Crystal record: Cu3Mn4BiO12 (Im-3)

The starting structure is Materials Project mp-1210616.

Method
VASP relaxed the atoms and the lattice in PBE+U, with PBE PAW potentials (O, Mn_pv, Cu, Bi), a 520 eV cutoff, Gaussian smearing of 0.05 eV, U = 3.9 eV on Mn d and 4×4×4 k-points along the computed cell's own vectors. r2SCAN was run once at that geometry, with no U, from the same starting spins. The spins are collinear and spin–orbit coupling is left out, so no moment has an orbital part. An atom's moment is the part within a sphere round it, so the atoms' moments needn't add up to the cell's. In a test, such moments on V to Ni lay typically 0.2 to 0.4 μB from measured ordered moments. In a test, a search of spin orders like the one below ended with antiparallel spins for three in four known antiferromagnets, and with parallel ones for seven in eight ferromagnets.

Computing times, on virtual CPUs of a shared server
Method | k-points | Work | Runs | Total CPU time
PBE+U (VASP) | 4×4×4 | 1 cell of 20 atoms, relaxed | 5 | 88 min
r2SCAN (VASP) | 4×4×4 | 1 cell of 20 atoms, fixed geometry | 1 | 15 min
A total includes any relaxation, mostly from another method's geometry, and further runs for band edges, spin states, other properties or references, whose cells and meshes can differ.

In a metal, r2SCAN tends to overstate moments. The PBE+U formation energy is against the pure elements, each relaxed by the same method but with no U on Mn. It includes the fitted corrections of Wang et al. (2021) that the Materials Project uses: −0.687 eV for each O and −1.668 eV for each Mn. In a test on known compounds, such values lay typically 0.05 eV per atom from measured enthalpies, and over 0.18 in one case of ten. It doesn't show whether the crystal is stable against other compounds.

Results
Property | Method and value
Net spin moment of the 20-atom cell | PBE+U gives 15.97 μB, r2SCAN gives 16.00 μB
Formation energy | PBE+U gives −1.541 eV/atom
Volume | PBE+U gives 10.41 Å³ per atom

In PBE+U the state given has parallel spins, and no gap or one of under 0.1 eV. Its spins started with sizes of 5 μB on Mn and 1 μB on Cu. The crystal was first relaxed from a start with parallel spins, and two other patterns of signs were then tried at that geometry. The first state is the one given. The nearest other had antiparallel spins that don't cancel, with a net moment of 6.13 μB for this cell, and lay 125 meV per atom of Mn above it. An order that wasn't tried may lie lower. The relaxation kept the symmetry of the atoms and their starting spins. Any distortions of under 0.02 Å were then averaged out. The crystal started in the space group Immm and ended in Im-3.

Structure
The crystal is cubic, Im-3 (No. 204), with a = 7.468 Å. These and the sites are of the conventional cell, and the computed one has 20 atoms.

Element | Site | Position | Spin moment in PBE+U (μB) | Spin moment in r2SCAN (μB)
O | 24g | 0, 0.1717, 0.3083 | −0.04 | 0.03
Mn | 8c | 1/4, 1/4, 1/4 | 3.80 | 3.42
Cu | 6b | 0, 0, 1/2 | 0.27 | 0.51
Bi | 2a | 0, 0, 0 | 0.01 | 0.00